Relaxed structures: ZnSeO3

The amount of P in ZnSeO3 was varied, by putting it in place of one O atom (1-fold site) in cells of 40 and 20 atoms. In each cell the atoms and the lattice relaxed.

P substituting for O (1-fold site) in ZnSeO3 (Pnma), 4.17% P, spin-polarized, relaxed in r2SCAN:
40
Lattice="-6.0571 0 -5.1658 5.9968 0 -5.0957 0.0302 -7.7627 5.1308" pbc="T T T"
Se -0.211 -1.998 -7.656
Zn -3.006 -0.028 -7.708
Zn 2.937 -0.033 -7.67
O -1.155 -3.298 -7.067
O -1.191 -0.674 -7.083
O 0.368 -5.822 -6.008
O 1.896 -0.642 -5.854
O 1.841 -3.252 -5.799
O -4.186 -0.63 -5.834
Zn 0.014 -3.91 -5.166
Se -3.218 -1.935 -5.242
Se 2.809 -1.946 -5.207
Zn -0.302 -0.184 -5.21
O -1.861 -4.475 -4.497
O -0.482 -1.914 -4.231
O -3.503 -1.968 -3.542
O 2.524 -1.914 -3.507
O 1.116 -7.185 -3.337
O 1.116 -4.459 -3.337
O -4.757 -4.493 -3.089
Se 0.181 -5.822 -2.795
Zn -2.976 -3.853 -2.577
Zn 2.967 -3.849 -2.539
Se -0.181 -1.883 -2.526
O -1.16 -3.208 -1.952
O -1.125 -0.583 -1.936
O 3.459 -5.822 -1.6
O -2.446 -5.822 -1.55
O 1.926 -3.24 -0.723
P 0.472 -5.822 -0.587
Zn -5.983 -7.734 -0.071
Zn -0.272 -3.698 -0.079
Se -2.924 -5.822 0.098
Se 3.268 -5.822 0.105
O 4.197 -7.169 0.669
O -2.039 -7.161 0.768
O -2.039 -4.483 0.768
O -0.452 -1.967 0.9
O 1.3 -7.151 2.076
Se 0.328 -5.822 2.518

P substituting for O (1-fold site) in ZnSeO3 (Pnma), 4.17% P, spin-polarized, relaxed in PBEsol:
40
Lattice="-6.0059 0 -5.1525 5.9479 0 -5.0848 0.029 -7.7185 5.1186" pbc="T T T"
Zn -2.979 -0.023 -7.687
Se -0.17 -1.99 -7.634
Zn 2.909 -0.033 -7.648
O -1.127 -3.295 -7.022
O -1.167 -0.665 -7.05
O 0.381 -5.789 -5.991
O 1.883 -0.629 -5.855
O 1.846 -3.246 -5.812
O -4.131 -0.613 -5.846
Zn 0.007 -3.882 -5.16
Se -3.16 -1.924 -5.229
Se 2.817 -1.935 -5.195
Zn -0.287 -0.178 -5.193
O -1.868 -4.435 -4.462
O -0.486 -1.904 -4.226
O -3.489 -1.952 -3.526
O 2.488 -1.907 -3.493
O 1.093 -7.153 -3.35
O 1.093 -4.424 -3.35
O -4.735 -4.456 -3.117
Se 0.142 -5.789 -2.787
Zn -2.95 -3.836 -2.568
Zn 2.938 -3.827 -2.53
Se -0.141 -1.869 -2.516
O -1.138 -3.194 -1.931
O -1.098 -0.565 -1.904
O -2.41 -5.789 -1.551
O 3.438 -5.789 -1.602
O 1.912 -3.23 -0.737
P 0.496 -5.789 -0.577
Zn -5.94 -7.696 -0.075
Zn -0.258 -3.681 -0.074
Se -2.922 -5.789 0.101
Se 3.199 -5.789 0.109
O 4.138 -7.143 0.691
O -2.022 -7.13 0.783
O -2.022 -4.447 0.783
O -0.457 -1.955 0.893
O 1.271 -7.122 2.036
Se 0.287 -5.789 2.502

P substituting for O (1-fold site) in ZnSeO3 (Pnma), 4.17% P, spin-polarized, relaxed in HSE06:
40
Lattice="-6.0843 0 -5.198 6.0176 0 -5.1204 0.0333 -7.8066 5.1592" pbc="T T T"
Zn -3.017 -0.046 -7.767
Se -0.233 -2.017 -7.709
Zn 2.946 -0.031 -7.71
O -1.167 -3.307 -7.128
O -1.202 -0.699 -7.134
O 0.379 -5.855 -6.057
O -4.217 -0.655 -5.852
O 1.912 -0.653 -5.889
O 1.834 -3.248 -5.813
Se -3.252 -1.949 -5.276
Zn -0.355 -0.19 -5.251
Zn 0.027 -3.951 -5.186
Se 2.799 -1.954 -5.237
O -1.853 -4.521 -4.537
O 5.554 -1.987 -4.2
O -0.497 -1.916 -4.239
O -3.53 -1.989 -3.588
O 2.521 -1.914 -3.55
O 1.115 -7.204 -3.337
O 1.115 -4.506 -3.337
O -4.753 -4.536 -3.088
Se 0.193 -5.855 -2.788
Zn -2.983 -3.857 -2.607
Zn 2.979 -3.873 -2.551
Se -0.2 -1.886 -2.55
O -1.169 -3.205 -1.975
O -1.133 -0.596 -1.969
O 3.478 -5.855 -1.587
O -2.432 -5.855 -1.529
O 1.946 -3.25 -0.729
P 0.478 -5.855 -0.579
Zn -5.991 -7.759 -0.065
Zn -0.322 -3.713 -0.092
Se -2.931 -5.855 0.094
Se 3.306 -5.855 0.105
O 4.232 -7.189 0.661
O -2.062 -7.185 0.769
O -2.062 -4.525 0.769
O 1.331 -7.174 2.11
Se 0.366 -5.855 2.538

P substituting for O (1-fold site) in ZnSeO3 (Pnma), 8.33% P, spin-polarized, relaxed in r2SCAN:
20
Lattice="0.0159 0 5.2084 6.047 0 0.0181 0 7.8825 0" pbc="T T T"
Se 3.19 1.971 0.132
O 4.052 0.607 0.782
O 4.052 3.334 0.782
O 5.588 5.912 0.928
O 2.547 5.912 1.609
O 1.264 0.583 1.933
O 1.264 3.358 1.933
Se 0.308 1.971 2.334
Zn 3.043 3.985 2.6
Zn 3.043 7.839 2.6
Se 5.86 5.912 2.668
O 4.903 4.603 3.228
O 4.903 7.221 3.228
O 3.589 1.971 3.669
P 0.423 1.971 4.55
O 1.921 4.617 4.489
O 1.921 7.207 4.489
Se 2.866 5.912 5.118
Zn 5.977 4.134 5.21
Zn 5.977 7.69 5.21

P substituting for O (1-fold site) in ZnSeO3 (Pnma), 8.33% P, spin-polarized, relaxed in PBEsol:
20
Lattice="0.018 0 5.1802 5.9853 0 0.0207 0 7.8612 0" pbc="T T T"
Se 3.137 1.965 0.143
O 4.006 0.59 0.802
O 4.006 3.34 0.802
O 5.522 5.896 0.915
O 2.499 5.896 1.605
O 1.233 0.573 1.893
O 1.233 3.357 1.893
Se 0.262 1.965 2.31
Zn 2.999 3.978 2.608
Zn 2.999 7.814 2.608
Se 5.841 5.896 2.66
O 4.87 4.583 3.238
O 4.87 7.209 3.238
O 3.577 1.965 3.651
O 1.922 4.596 4.433
O 1.922 7.196 4.433
P 0.448 1.965 4.535
Se 2.874 5.896 5.089
Zn 5.909 4.119 5.177
Zn 5.909 7.673 5.177
